Relaxed structures: GaN

In GaN, a fraction x of the Ga atoms was replaced by Fe. Every composition used one cell of 8 atoms with 4 of these sites, and the atoms and the lattice relaxed.

Ga3FeN4 (P-43m), spin-polarized, not the ground state, relaxed in PBEsol (VASP):
{"group": "P-43m", "cell": {"a": 4.502}, "sites": [["Fe", "1a", 0, 0, 0], ["Ga", "3c", 0, 0.5, 0.5], ["N", "4e", 0.2508, 0.2508, 0.2508]]}

GaFeN2 (P-4m2), relaxed in r2SCAN (VASP):
{"group": "P-4m2", "cell": {"a": 3.148, "c": 4.277}, "sites": [["Fe", "1c", 0.5, 0.5, 0.5], ["Ga", "1a", 0, 0, 0], ["N", "2g", 0, 0.5, 0.7322]]}

GaFeN2 (P-4m2), relaxed in PBEsol (VASP):
{"group": "P-4m2", "cell": {"a": 3.141, "c": 4.23}, "sites": [["Fe", "1c", 0.5, 0.5, 0.5], ["Ga", "1a", 0, 0, 0], ["N", "2g", 0, 0.5, 0.7288]]}

GaFeN2 (P-4m2), relaxed in vdW-DF3-opt2 (Quantum ESPRESSO):
{"group": "P-4m2", "cell": {"a": 3.159, "c": 4.251}, "sites": [["Fe", "1c", 0.5, 0.5, 0.5], ["Ga", "1a", 0, 0, 0], ["N", "2g", 0, 0.5, 0.7274]]}

GaFe3N4 (P-43m), relaxed in PBEsol (VASP):
{"group": "P-43m", "cell": {"a": 4.281}, "sites": [["Fe", "3d", 0, 0, 0.5], ["Ga", "1b", 0.5, 0.5, 0.5], ["N", "4e", 0.2388, 0.2388, 0.7612]]}

FeN (F-43m), relaxed in vdW-DF3-opt2 (Quantum ESPRESSO):
{"group": "F-43m", "cell": {"a": 4.2}, "sites": [["Fe", "4a", 0, 0, 0], ["N", "4c", 0.25, 0.25, 0.25]]}
